Computed properties of CoPdNi (I4mm)

The starting structure is that of Ni (Fm-3m), with 1/3 of the Ni replaced by Co and 1/3 of the Ni replaced by Pd in one ordered arrangement.

We optimised the atoms and lattice with plane-wave PBEsol in VASP, keeping the symmetry. For comparison we relaxed it with the machine-learned potential MACE-MPA-0.

Computing times, on virtual CPUs of a shared server
Method | k-points | One run
PBEsol (VASP) | 13×13×13 | 5.4 min on 1 CPU
MACE-MPA-0 | n/a | under 1 s on 1 CPU
One run is the wall time to compute the 3-atom cell from scratch, at fixed geometry with those k-points, plus any analysis of its bands, orbitals and charges, which differs between methods.

The density of states is a broadened average over interpolated bands, and can be 20% or more from the value at the Fermi level itself. Bulk CoPdNi was computed with parallel spins. At its relaxed geometry under PBEsol, the lower of two antiparallel starts ends about 30 meV per magnetic atom higher, and no other order was tried.

data_CoPdNi
_symmetry_space_group_name_H-M 'I4mm'
_symmetry_Int_Tables_number 107
_cell_length_a 2.595
_cell_length_b 2.595
_cell_length_c 10.607
_cell_angle_alpha 90
_cell_angle_beta 90
_cell_angle_gamma 90
loop_
_atom_site_label
_atom_site_fract_x
_atom_site_fract_y
_atom_site_fract_z
Co1 0 0 0.6579
Ni1 0 0 0.01
Pd1 0 0 0.332

Formation energy (eV/atom): PBEsol gives 0.038, MACE-MPA-0 gives 0.033
Spin moment per atom (μB): PBEsol gives 0.92
Volume per atom (Å³): PBEsol gives 11.90, MACE-MPA-0 gives 12.58
Bulk modulus (GPa): PBEsol gives 218, MACE-MPA-0 gives 186
Density of states at E_F (states/eV per atom): PBEsol gives 1.06
Shear modulus (GPa): PBEsol gives 98, MACE-MPA-0 gives 88
Debye temperature from elasticity (K): PBEsol gives 447, MACE-MPA-0 gives 426
Highest phonon at Γ (cm⁻¹): PBEsol gives 268, MACE-MPA-0 gives 232

It has no band gap in PBEsol, and the states at the Fermi level are mainly Co d and Ni d. The force field EAM disagrees on the shear modulus, giving 56 GPa.

At 0 K, PBEsol finds no imaginary vibration at the zone centre. In PBEsol it is unstable against its elements.